Relaxed structures: Sc2InGaN4

Biaxial strain was applied to Sc2InGaN4 in the (001) plane. Positive strain is tensile. Indices refer to the conventional cell of the ordered crystal (Pmm2). The atoms and the rest of the lattice relaxed, so that the only stress is the imposed one.

Sc2InGaN4 (Pmm2), -0.5% biaxial strain in the (001) plane, relaxed in PBE (VASP):
{"group": "Pmm2", "cell": {"a": 3.191, "b": 4.532, "c": 6.338}, "sites": [["Ga", "1d", 0.5, 0.5, 0.2537], ["In", "1a", 0, 0, 0.9988], ["N", "1b", 0, 0.5, 0.019], ["N", "1b", 0, 0.5, 0.5027], ["N", "1c", 0.5, 0, 0.254], ["N", "1c", 0.5, 0, 0.7342], ["Sc", "1a", 0, 0, 0.4911], ["Sc", "1d", 0.5, 0.5, 0.7465]]}

Sc2InGaN4 (Pmm2), +0.5% biaxial strain in the (001) plane, relaxed in PBE (VASP):
{"group": "Pmm2", "cell": {"a": 3.224, "b": 4.577, "c": 6.303}, "sites": [["Ga", "1d", 0.5, 0.5, 0.2533], ["In", "1a", 0, 0, 0.9987], ["N", "1b", 0, 0.5, 0.0187], ["N", "1b", 0, 0.5, 0.5031], ["N", "1c", 0.5, 0, 0.2539], ["N", "1c", 0.5, 0, 0.7344], ["Sc", "1a", 0, 0, 0.4913], ["Sc", "1d", 0.5, 0.5, 0.7465]]}

Sc2InGaN4 (Pmm2), +1% biaxial strain in the (001) plane, relaxed in PBE (VASP):
{"group": "Pmm2", "cell": {"a": 3.24, "b": 4.6, "c": 6.287}, "sites": [["Ga", "1d", 0.5, 0.5, 0.2531], ["In", "1a", 0, 0, 0.9987], ["N", "1b", 0, 0.5, 0.0186], ["N", "1b", 0, 0.5, 0.5033], ["N", "1c", 0.5, 0, 0.2538], ["N", "1c", 0.5, 0, 0.7345], ["Sc", "1a", 0, 0, 0.4914], ["Sc", "1d", 0.5, 0.5, 0.7465]]}

Sc2InGaN4 (Pmm2), +1% biaxial strain in the (001) plane, other dimensions held, relaxed in PBE (VASP):
{"group": "Pmm2", "cell": {"a": 3.24, "b": 4.6, "c": 6.32}, "sites": [["Ga", "1d", 0.5, 0.5, 0.2524], ["In", "1a", 0, 0, 0.9988], ["N", "1b", 0, 0.5, 0.0192], ["N", "1b", 0, 0.5, 0.5039], ["N", "1c", 0.5, 0, 0.254], ["N", "1c", 0.5, 0, 0.7345], ["Sc", "1a", 0, 0, 0.4914], ["Sc", "1d", 0.5, 0.5, 0.7457]]}
